Relaxed structures: KMoPO5Cl

In KMoPO5Cl, one P atom in 4 was replaced by Si or Se. All runs used one cell of 36 atoms, in which the atoms and the lattice relaxed.

KMoPO5Cl (P4/nmm), spin-polarized, relaxed in r2SCAN:
{"group": "P4/nmm", "origin": 2, "cell": {"a": 6.457, "c": 7.34}, "sites": [["Cl", "2c", 0.25, 0.25, 0.9484], ["K", "2a", 0.25, 0.75, 0], ["Mo", "2c", 0.25, 0.25, 0.5937], ["O", "2c", 0.25, 0.25, 0.3677], ["O", "8i", 0.0622, 0.75, 0.3716], ["P", "2b", 0.25, 0.75, 0.5]]}

KMoPO5Cl (P4/nmm), spin-polarized, relaxed in PBEsol:
{"group": "P4/nmm", "origin": 2, "cell": {"a": 6.448, "c": 7.314}, "sites": [["Cl", "2c", 0.25, 0.25, 0.9478], ["K", "2a", 0.25, 0.75, 0], ["Mo", "2c", 0.25, 0.25, 0.5959], ["O", "2c", 0.25, 0.25, 0.3681], ["O", "8i", 0.0614, 0.75, 0.37], ["P", "2b", 0.25, 0.75, 0.5]]}

KMoPO5Cl (P4/nmm), spin-polarized, relaxed in r2SCAN+D3(BJ)-ATM:
{"group": "P4/nmm", "origin": 2, "cell": {"a": 6.445, "c": 7.275}, "sites": [["Cl", "2c", 0.25, 0.25, 0.9514], ["K", "2a", 0.25, 0.75, 0], ["Mo", "2c", 0.25, 0.25, 0.5948], ["O", "2c", 0.25, 0.25, 0.3668], ["O", "8i", 0.0623, 0.75, 0.3702], ["P", "2b", 0.25, 0.75, 0.5]]}

KMoPO5Cl (P4/nmm), spin-polarized, relaxed in HISS:
{"group": "P4/nmm", "origin": 2, "cell": {"a": 6.43, "c": 7.386}, "sites": [["Cl", "2c", 0.25, 0.25, 0.9435], ["K", "2a", 0.25, 0.75, 0], ["Mo", "2c", 0.25, 0.25, 0.5911], ["O", "2c", 0.25, 0.25, 0.3704], ["O", "8i", 0.0615, 0.75, 0.3748], ["P", "2b", 0.25, 0.75, 0.5]]}

Si substituting for P in KMoPO5Cl (P4/nmm), 1 in 4, spin-polarized, relaxed in r2SCAN:
{"group": "I-42m", "cell": {"a": 9.125, "c": 14.687}, "sites": [["Cl", "8i", 0.2439, 0.2439, 0.7259], ["K", "4d", 0, 0.5, 0.25], ["K", "4e", 0, 0, 0.2513], ["Mo", "8i", 0.2484, 0.2484, 0.0486], ["O", "8i", 0.094, 0.094, 0.5644], ["O", "8i", 0.1003, 0.1003, 0.0666], ["O", "8i", 0.2436, 0.2436, 0.4356], ["O", "16j", 0.0941, 0.4059, 0.564], ["P", "2b", 0, 0, 0.5], ["P", "4c", 0, 0.5, 0], ["Si", "2a", 0, 0, 0]]}

Si substituting for P in KMoPO5Cl (P4/nmm), 1 in 4, spin-polarized, relaxed in PBEsol:
{"group": "I-42m", "cell": {"a": 9.116, "c": 14.629}, "sites": [["Cl", "8i", 0.2431, 0.2431, 0.7255], ["K", "4d", 0, 0.5, 0.25], ["K", "4e", 0, 0, 0.2515], ["Mo", "8i", 0.2486, 0.2486, 0.0497], ["O", "8i", 0.0943, 0.0943, 0.5653], ["O", "8i", 0.1006, 0.1006, 0.0675], ["O", "8i", 0.2431, 0.2431, 0.4357], ["O", "16j", 0.0944, 0.4055, 0.5648], ["P", "2b", 0, 0, 0.5], ["P", "4c", 0, 0.5, 0], ["Si", "2a", 0, 0, 0]]}

Si substituting for P in KMoPO5Cl (P4/nmm), 1 in 4, spin-polarized, relaxed in r2SCAN+D3(BJ)-ATM:
{"group": "I-42m", "cell": {"a": 9.107, "c": 14.551}, "sites": [["Cl", "8i", 0.2438, 0.2438, 0.7275], ["K", "4d", 0, 0.5, 0.25], ["K", "4e", 0, 0, 0.2512], ["Mo", "8i", 0.2484, 0.2484, 0.0492], ["O", "8i", 0.0939, 0.0939, 0.5651], ["O", "8i", 0.1001, 0.1001, 0.0675], ["O", "8i", 0.2433, 0.2433, 0.4352], ["O", "16j", 0.094, 0.406, 0.5647], ["P", "2b", 0, 0, 0.5], ["P", "4c", 0, 0.5, 0], ["Si", "2a", 0, 0, 0]]}

Si substituting for P in KMoPO5Cl (P4/nmm), 1 in 4, spin-polarized, relaxed in HSE06:
{"group": "I-42m", "cell": {"a": 9.114, "c": 14.895}, "sites": [["Cl", "8i", 0.2444, 0.2444, 0.7228], ["K", "4d", 0, 0.5, 0.25], ["K", "4e", 0, 0, 0.2516], ["Mo", "8i", 0.2484, 0.2484, 0.047], ["O", "8i", 0.0943, 0.0943, 0.5629], ["O", "8i", 0.1008, 0.1008, 0.0651], ["O", "8i", 0.2448, 0.2448, 0.4367], ["O", "16j", 0.0943, 0.4055, 0.5626], ["P", "2b", 0, 0, 0.5], ["P", "4c", 0, 0.5, 0], ["Si", "2a", 0, 0, 0]]}

Si substituting for P in KMoPO5Cl (P4/nmm), 1 in 4, spin-polarized, relaxed in HISS:
{"group": "I-42m", "cell": {"a": 9.084, "c": 14.794}, "sites": [["Cl", "8i", 0.2445, 0.2445, 0.7231], ["K", "4d", 0, 0.5, 0.25], ["K", "4e", 0, 0, 0.2507], ["Mo", "8i", 0.2485, 0.2485, 0.0471], ["O", "8i", 0.0944, 0.0944, 0.5627], ["O", "8i", 0.1008, 0.1008, 0.0649], ["O", "8i", 0.2451, 0.2451, 0.4369], ["O", "16j", 0.0944, 0.4055, 0.5623], ["P", "2b", 0, 0, 0.5], ["P", "4c", 0, 0.5, 0], ["Si", "2a", 0, 0, 0]]}

Se substituting for P in KMoPO5Cl (P4/nmm), 1 in 4, spin-polarized, relaxed in r2SCAN:
36
Lattice="-6.4922 6.4369 -0.1898 -6.4917 -6.4364 -0.1852 6.7051 -0.0029 7.6881" pbc="T T T"
K -3.459 -3.214 -0.079
K -6.692 0.004 -0.065
K -3.46 3.217 -0.081
Cl -3.721 0.001 0.129
Cl -9.757 0.002 0.2
O -1.506 0.002 1.952
O -7.608 0.002 2.537
O -3.22 -2.009 2.591
Mo -3.072 0.002 2.638
O -3.22 2.014 2.59
O -6.158 -3.457 2.711
O -5.161 0.003 2.744
O -6.157 3.456 2.708
O -3.13 -4.412 2.853
Mo -9.628 0.003 2.877
O 1.372 0.002 2.94
O -3.13 4.417 2.854
P -6.446 0.002 3.547
P -3.12 -3.116 3.671
P -3.121 3.12 3.67
Se 0.055 0.001 4.03
O -2.755 0.003 4.307
Mo 0.175 -3.215 4.536
O -1.861 -2.975 4.539
O -6.543 -1.219 4.485
O -6.544 1.222 4.486
O -1.862 2.98 4.539
Mo 0.175 3.218 4.534
O -4.301 -3.011 4.655
O -4.302 3.014 4.654
O 3.432 0.007 4.902
O 0.459 -1.273 5.105
O 0.457 1.276 5.105
Cl -0.018 -3.341 7.145
K -6.234 0.002 7.105
Cl -0.018 3.345 7.142

Se substituting for P in KMoPO5Cl (P4/nmm), 1 in 4, spin-polarized, relaxed in PBEsol:
36
Lattice="-6.4778 6.425 -0.1555 -6.4786 -6.4257 -0.1497 6.6511 -0.0029 7.6348" pbc="T T T"
K -3.427 -3.188 -0.077
K -3.427 3.193 -0.074
K -6.707 0.003 -0.047
Cl -3.758 0.003 0.165
Cl -9.744 0.001 0.268
O -1.506 -0.002 1.928
O -3.227 -2.002 2.6
O -7.608 0 2.56
Mo -3.073 0.001 2.638
O -3.221 2.005 2.598
O -6.199 -3.472 2.743
O -6.196 3.463 2.736
O -3.145 -4.415 2.85
O -5.145 0.004 2.783
O -3.146 4.417 2.847
Mo -9.625 0.001 2.908
O 1.367 0.002 2.921
P -6.444 0.002 3.581
P -3.142 -3.118 3.682
P -3.14 3.122 3.681
Se 0.007 0.003 3.988
O -2.695 0.002 4.305
Mo 0.139 -3.205 4.538
O -6.543 -1.224 4.525
O -6.546 1.226 4.526
Mo 0.14 3.208 4.537
O -1.884 -2.987 4.568
O -1.885 2.994 4.569
O -4.328 -3.019 4.67
O -4.328 3.02 4.667
O 3.426 0.003 4.872
O 0.394 -1.273 5.092
O 0.394 1.275 5.095
Cl -0.022 -3.335 7.117
K -6.238 0.002 7.132
Cl -0.022 3.34 7.114

Se substituting for P in KMoPO5Cl (P4/nmm), 1 in 4, spin-polarized, relaxed in HSE06:
36
Lattice="-6.4994 6.4313 -0.1658 -6.499 -6.431 -0.1639 6.6828 -0.0011 7.7899" pbc="T T T"
K -3.454 -3.199 -0.077
K -6.743 0.003 -0.066
K -3.455 3.204 -0.079
Cl -3.774 0.003 0.194
Cl -9.792 0.002 0.309
O -1.559 0.003 1.992
O -7.608 0.002 2.631
O -3.233 -2.007 2.678
Mo -3.088 0.003 2.718
O -3.233 2.013 2.678
O -6.235 -3.445 2.801
O -5.157 0.003 2.837
O -6.232 3.45 2.8
O -3.129 -4.417 2.931
O -3.13 4.423 2.933
Mo -9.617 0.003 3.001
O 1.404 0.002 3.05
P -6.443 0.003 3.635
P -3.137 -3.122 3.746
P -3.137 3.128 3.747
Se 0.059 0.002 4.079
O -2.728 0.003 4.359
Mo 0.153 -3.21 4.591
O -1.886 -2.992 4.622
O -6.535 -1.219 4.567
O -6.536 1.224 4.567
O -1.886 2.997 4.624
Mo 0.153 3.215 4.589
O -4.333 -3.034 4.71
O -4.333 3.038 4.711
O 3.476 0.006 4.964
O 0.403 -1.27 5.157
O 0.403 1.275 5.156
Cl -0.031 -3.343 7.205
K -6.318 0.003 7.247
Cl -0.03 3.349 7.204

Se substituting for P in KMoPO5Cl (P4/nmm), 1 in 4, spin-polarized, relaxed in HISS:
36
Lattice="-6.4806 6.4115 -0.1641 -6.48 -6.411 -0.1631 6.6633 -0.0008 7.7385" pbc="T T T"
K -3.447 -3.187 -0.071
K -6.732 0.003 -0.075
K -3.448 3.192 -0.073
Cl -3.78 0.003 0.189
Cl -9.766 0.002 0.309
O -1.568 0.004 1.965
O -7.579 0.003 2.613
O -3.227 -2 2.663
Mo -3.079 0.003 2.695
O -3.228 2.007 2.664
O -6.217 -3.429 2.786
O -5.136 0.003 2.827
O -6.213 3.435 2.785
O -3.118 -4.403 2.917
O -3.119 4.409 2.919
Mo -9.581 0.003 2.982
O 1.405 0.003 3.053
P -6.421 0.003 3.611
P -3.127 -3.112 3.721
P -3.128 3.118 3.723
Se 0.063 0.002 4.053
O -2.717 0.003 4.322
O -6.513 -1.215 4.532
O -6.514 1.221 4.532
Mo 0.154 -3.199 4.563
O -1.879 -2.982 4.587
O -1.879 2.988 4.588
Mo 0.154 3.204 4.562
O -4.319 -3.027 4.677
O -4.32 3.032 4.679
O 3.487 0.005 4.93
O 0.397 -1.262 5.117
O 0.395 1.268 5.116
Cl -0.032 -3.335 7.162
K -6.306 0.003 7.192
Cl -0.031 3.341 7.161
